Relaxed structures: TiNbMoCo

In TiNbMoCo, every Nb atom was replaced by Ta or W. Each began in the structure of TiNbMoCo, and the atoms and the lattice relaxed within its symmetry.

TiNbMoCo (Imm2), relaxed in SOGGA11 (VASP):
{"group": "Imm2", "cell": {"a": 3.222, "b": 4.234, "c": 8.989}, "sites": [["Co", "2b", 0, 0.5, 0.5012], ["Mo", "2a", 0, 0, 0.2496], ["Nb", "2a", 0, 0, 0.7538], ["Ti", "2b", 0, 0.5, 0.9954]]}

TiNbMoCo (Imm2), relaxed in r2SCAN+rVV10 (our DFT code):
{"group": "Imm2", "cell": {"a": 3.203, "b": 4.246, "c": 8.749}, "sites": [["Co", "2b", 0, 0.5, 0.5013], ["Mo", "2a", 0, 0, 0.2485], ["Nb", "2a", 0, 0, 0.7547], ["Ti", "2b", 0, 0.5, 0.9955]]}

TiNbMoCo (Imm2), relaxed in HSE06 (our DFT code) (doubtful: the cells may be in different spin or electronic states, so their differences needn't come from the stated change):
{"group": "Imm2", "cell": {"a": 3.208, "b": 4.211, "c": 8.801}, "sites": [["Co", "2b", 0, 0.5, 0.5007], ["Mo", "2a", 0, 0, 0.2494], ["Nb", "2a", 0, 0, 0.7553], ["Ti", "2b", 0, 0.5, 0.9946]]}

TiTaMoCo (Imm2), spin-polarized, relaxed in SOGGA11 (VASP):
{"group": "Imm2", "cell": {"a": 3.229, "b": 4.289, "c": 8.981}, "sites": [["Co", "2b", 0, 0.5, 0.5019], ["Mo", "2a", 0, 0, 0.2489], ["Ta", "2a", 0, 0, 0.7559], ["Ti", "2b", 0, 0.5, 0.9934]]}

TiTaMoCo (Imm2), spin-polarized, relaxed in r2SCAN+rVV10 (our DFT code):
{"group": "Imm2", "cell": {"a": 3.152, "b": 4.326, "c": 8.907}, "sites": [["Co", "2b", 0, 0.5, 0.5036], ["Mo", "2a", 0, 0, 0.2419], ["Ta", "2a", 0, 0, 0.7604], ["Ti", "2b", 0, 0.5, 0.9941]]}

TiWMoCo (Imm2), spin-polarized, relaxed in SOGGA11 (VASP):
{"group": "Imm2", "cell": {"a": 3.17, "b": 4.274, "c": 8.846}, "sites": [["Co", "2b", 0, 0.5, 0.499], ["Mo", "2a", 0, 0, 0.2504], ["Ti", "2b", 0, 0.5, 0.9983], ["W", "2a", 0, 0, 0.7523]]}

TiWMoCo (Imm2), spin-polarized, relaxed in r2SCAN+rVV10 (our DFT code):
{"group": "Imm2", "cell": {"a": 3.117, "b": 4.293, "c": 8.753}, "sites": [["Co", "2b", 0, 0.5, 0.4997], ["Mo", "2a", 0, 0, 0.2455], ["Ti", "2b", 0, 0.5, 0.9985], ["W", "2a", 0, 0, 0.7563]]}

TiWMoCo (Imm2), held on the lattice of TiNbMoCo, spin-polarized, relaxed in r2SCAN (our DFT code):
{"group": "Imm2", "cell": {"a": 3.211, "b": 4.254, "c": 8.782}, "sites": [["Co", "2b", 0, 0.5, 0.4996], ["Mo", "2a", 0, 0, 0.2457], ["Ti", "2b", 0, 0.5, 0.9988], ["W", "2a", 0, 0, 0.7559]]}

TiWMoCo (Imm2), held on the lattice of TiNbMoCo, spin-polarized, relaxed in PBEsol (our DFT code):
{"group": "Imm2", "cell": {"a": 3.185, "b": 4.25, "c": 8.663}, "sites": [["Co", "2b", 0, 0.5, 0.4991], ["Mo", "2a", 0, 0, 0.2499], ["Ti", "2b", 0, 0.5, 0.9987], ["W", "2a", 0, 0, 0.7523]]}

TiWMoCo (Imm2), held on the lattice of TiNbMoCo, spin-polarized, relaxed in SOGGA11 (VASP):
{"group": "Imm2", "cell": {"a": 3.222, "b": 4.234, "c": 8.989}, "sites": [["Co", "2b", 0, 0.5, 0.4986], ["Mo", "2a", 0, 0, 0.2513], ["Ti", "2b", 0, 0.5, 0.9987], ["W", "2a", 0, 0, 0.7513]]}

TiWMoCo (Imm2), held on the lattice of TiNbMoCo, spin-polarized, relaxed in r2SCAN+rVV10 (our DFT code):
{"group": "Imm2", "cell": {"a": 3.203, "b": 4.246, "c": 8.749}, "sites": [["Co", "2b", 0, 0.5, 0.4996], ["Mo", "2a", 0, 0, 0.2458], ["Ti", "2b", 0, 0.5, 0.9988], ["W", "2a", 0, 0, 0.7559]]}

TiWMoCo (Imm2), held on the lattice of TiNbMoCo, spin-polarized, relaxed in HSE06 (our DFT code):
{"group": "Imm2", "cell": {"a": 3.209, "b": 4.211, "c": 8.798}, "sites": [["Co", "2b", 0, 0.5, 0.5001], ["Mo", "2a", 0, 0, 0.2447], ["Ti", "2b", 0, 0.5, 0.9982], ["W", "2a", 0, 0, 0.757]]}
